Relaxed structures: KYS2

Biaxial strain was applied to KYS2 in the (0001) plane. Positive strain is tensile. The atoms and the rest of the lattice relaxed, so that the only stress is the imposed one.

KYS2 (R-3m), relaxed in PW91 (VASP):
{"group": "R-3m", "cell": {"a": 4.049, "c": 22.073}, "sites": [["K", "3b", 0, 0, 0.5], ["S", "6c", 0, 0, 0.2661], ["Y", "3a", 0, 0, 0]]}

KYS2 (R-3m), -1.5% biaxial strain in the (0001) plane, relaxed in PBEsol (Quantum ESPRESSO):
{"group": "R-3m", "cell": {"a": 3.931, "c": 21.928}, "sites": [["K", "3b", 0, 0, 0.5], ["S", "6c", 0, 0, 0.265], ["Y", "3a", 0, 0, 0]]}

KYS2 (R-3m), -1.5% biaxial strain in the (0001) plane, relaxed in PW91 (VASP):
{"group": "R-3m", "cell": {"a": 3.988, "c": 22.278}, "sites": [["K", "3b", 0, 0, 0.5], ["S", "6c", 0, 0, 0.2657], ["Y", "3a", 0, 0, 0]]}

KYS2 (R-3m), -0.75% biaxial strain in the (0001) plane, relaxed in PBEsol (Quantum ESPRESSO):
{"group": "R-3m", "cell": {"a": 3.961, "c": 21.82}, "sites": [["K", "3b", 0, 0, 0.5], ["S", "6c", 0, 0, 0.2652], ["Y", "3a", 0, 0, 0]]}

KYS2 (R-3m), -0.75% biaxial strain in the (0001) plane, relaxed in PW91 (VASP):
{"group": "R-3m", "cell": {"a": 4.019, "c": 22.175}, "sites": [["K", "3b", 0, 0, 0.5], ["S", "6c", 0, 0, 0.2659], ["Y", "3a", 0, 0, 0]]}

KYS2 (R-3m), +0.75% biaxial strain in the (0001) plane, relaxed in PBEsol (Quantum ESPRESSO):
{"group": "R-3m", "cell": {"a": 4.021, "c": 21.602}, "sites": [["K", "3b", 0, 0, 0.5], ["S", "6c", 0, 0, 0.2657], ["Y", "3a", 0, 0, 0]]}

KYS2 (R-3m), +0.75% biaxial strain in the (0001) plane, relaxed in PW91 (VASP):
{"group": "R-3m", "cell": {"a": 4.079, "c": 21.969}, "sites": [["K", "3b", 0, 0, 0.5], ["S", "6c", 0, 0, 0.2664], ["Y", "3a", 0, 0, 0]]}

KYS2 (R-3m), +1.5% biaxial strain in the (0001) plane, relaxed in PBEsol (Quantum ESPRESSO):
{"group": "R-3m", "cell": {"a": 4.051, "c": 21.492}, "sites": [["K", "3b", 0, 0, 0.5], ["S", "6c", 0, 0, 0.2659], ["Y", "3a", 0, 0, 0]]}

KYS2 (R-3m), +1.5% biaxial strain in the (0001) plane, relaxed in PW91 (VASP):
{"group": "R-3m", "cell": {"a": 4.11, "c": 21.864}, "sites": [["K", "3b", 0, 0, 0.5], ["S", "6c", 0, 0, 0.2666], ["Y", "3a", 0, 0, 0]]}

KYS2 (R-3m), +1.5% biaxial strain in the (0001) plane, other dimensions held, relaxed in PBEsol (Quantum ESPRESSO):
{"group": "R-3m", "cell": {"a": 4.051, "c": 21.711}, "sites": [["K", "3b", 0, 0, 0.5], ["S", "6c", 0, 0, 0.2662], ["Y", "3a", 0, 0, 0]]}

KYS2 (R-3m), +1.5% biaxial strain in the (0001) plane, other dimensions held, relaxed in PW91 (VASP):
{"group": "R-3m", "cell": {"a": 4.11, "c": 22.075}, "sites": [["K", "3b", 0, 0, 0.5], ["S", "6c", 0, 0, 0.2669], ["Y", "3a", 0, 0, 0]]}
